Relaxed structures: ScIr2

In ScIr2, one Sc atom in 8 was replaced by Mg, Zr or Lu. All runs used one cell of 24 atoms, in which the atoms and the lattice relaxed.

Mg substituting for Sc in ScIr2 (Fd-3m), 1 in 8, relaxed in PBE (VASP):
{"group": "P-43m", "cell": {"a": 7.403}, "sites": [["Ir", "4e", 0.1247, 0.1247, 0.8753], ["Ir", "12i", 0.1239, 0.3742, 0.6258], ["Mg", "1b", 0.5, 0.5, 0.5], ["Sc", "3d", 0, 0, 0.5], ["Sc", "4e", 0.2534, 0.2534, 0.2534]]}

Zr substituting for Sc in ScIr2 (Fd-3m), 1 in 8, relaxed in PBE (VASP):
{"group": "P-43m", "cell": {"a": 7.408}, "sites": [["Ir", "4e", 0.1251, 0.1251, 0.8749], ["Ir", "12i", 0.1262, 0.3758, 0.6242], ["Sc", "3d", 0, 0, 0.5], ["Sc", "4e", 0.2479, 0.2479, 0.2479], ["Zr", "1b", 0.5, 0.5, 0.5]]}

Lu substituting for Sc in ScIr2 (Fd-3m), 1 in 8, relaxed in PBE (VASP):
{"group": "P-43m", "cell": {"a": 7.419}, "sites": [["Ir", "4e", 0.125, 0.125, 0.875], ["Ir", "12i", 0.1233, 0.3742, 0.6258], ["Lu", "1b", 0.5, 0.5, 0.5], ["Sc", "3d", 0, 0, 0.5], ["Sc", "4e", 0.2475, 0.2475, 0.2475]]}
